Relaxed structures: PdAg2Cu3Sn2

Shear strain was applied to PdAg2Cu3Sn2 between [010] and [001]. The strain is the decrease of the right angle between them, in hundredths of a radian. Indices refer to the conventional cell of the ordered crystal (Pm). Only the atoms relaxed in the strained cells.

PdAg2Cu3Sn2 (Pm), relaxed in PBE (VASP):
{"group": "Pm", "cell": {"a": 4.994, "b": 4.555, "c": 5.826, "beta": 90.64}, "sites": [["Ag", "1b", 0.1589, 0.5, 0.7472], ["Ag", "1b", 0.6822, 0.5, 0.0001], ["Cu", "1a", 0.8336, 0, 0.7371], ["Cu", "1a", 0.8522, 0, 0.2653], ["Cu", "1b", 0.1489, 0.5, 0.2566], ["Pd", "1a", 0.3422, 0, 0.4915], ["Sn", "1a", 0.3174, 0, 0.0125], ["Sn", "1b", 0.6646, 0.5, 0.4896]]}

PdAg2Cu3Sn2 (Pm), relaxed in r2SCAN (GPAW):
{"group": "Pm", "cell": {"a": 4.93, "b": 4.512, "c": 5.778, "beta": 90.42}, "sites": [["Ag", "1b", 0.1593, 0.5, 0.7471], ["Ag", "1b", 0.6797, 0.5, 0.0011], ["Cu", "1a", 0.8311, 0, 0.7392], ["Cu", "1a", 0.8519, 0, 0.2652], ["Cu", "1b", 0.1506, 0.5, 0.2552], ["Pd", "1a", 0.3451, 0, 0.4903], ["Sn", "1a", 0.3135, 0, 0.0125], ["Sn", "1b", 0.6689, 0.5, 0.4895]]}

PdAg2Cu3Sn2 (Pm), +1.5% shear strain between [010] and [001], relaxed in PBE (VASP):
8
Lattice="-0.0004 -0.0547 4.9942 -4.5549 -0.0342 0 -0.0437 -5.8259 -0.0001" pbc="T T T"
Cu -2.309 -4.356 0.742
Ag -2.29 -1.499 0.793
Sn -0.05 -5.771 1.585
Pd -4.57 -3.016 1.71
Sn -2.297 -3.027 3.319
Ag -2.326 -5.879 3.406
Cu -0.012 -1.577 4.164
Cu -4.586 -4.36 4.257

PdAg2Cu3Sn2 (Pm), +3% shear strain between [010] and [001], relaxed in PBE (VASP):
8
Lattice="-0.0008 -0.0547 4.9942 -4.5549 -0.0683 0 -0.0874 -5.8259 -0.0001" pbc="T T T"
Cu -2.341 -4.373 0.74
Ag -2.302 -1.516 0.791
Sn -0.1 -5.771 1.586
Pd -4.586 -3.049 1.713
Sn -2.317 -3.045 3.317
Ag -2.287 -0.071 3.404
Cu -4.578 -1.645 4.165
Cu -4.617 -4.393 4.26

PdAg2Cu3Sn2 (Pm), +4.5% shear strain between [010] and [001], relaxed in PBE (VASP):
8
Lattice="-0.0012 -0.0547 4.9942 -4.5549 -0.1025 0 -0.1311 -5.8259 -0.0001" pbc="T T T"
Cu -2.373 -4.391 0.736
Ag -2.314 -1.534 0.788
Sn -0.15 -5.772 1.588
Pd -4.602 -3.083 1.716
Sn -2.336 -3.062 3.315
Ag -2.292 -0.089 3.402
Cu -4.589 -1.679 4.167
Cu -4.648 -4.425 4.264

PdAg2Cu3Sn2 (Pm), +4.5% shear strain between [010] and [001], relaxed in r2SCAN (GPAW):
8
Lattice="-0.0012 -0.0472 4.9301 -4.5123 -0.1016 -0.0001 -0.1299 -5.778 -0.0084" pbc="T T T"
Cu -2.353 -4.362 0.729
Ag -2.291 -1.521 0.779
Sn -0.148 -5.721 1.539
Pd -4.56 -3.06 1.703
Ag -2.398 -5.858 3.338
Sn -2.316 -3.034 3.289
Cu -4.546 -1.647 4.1
Cu -4.604 -4.384 4.2
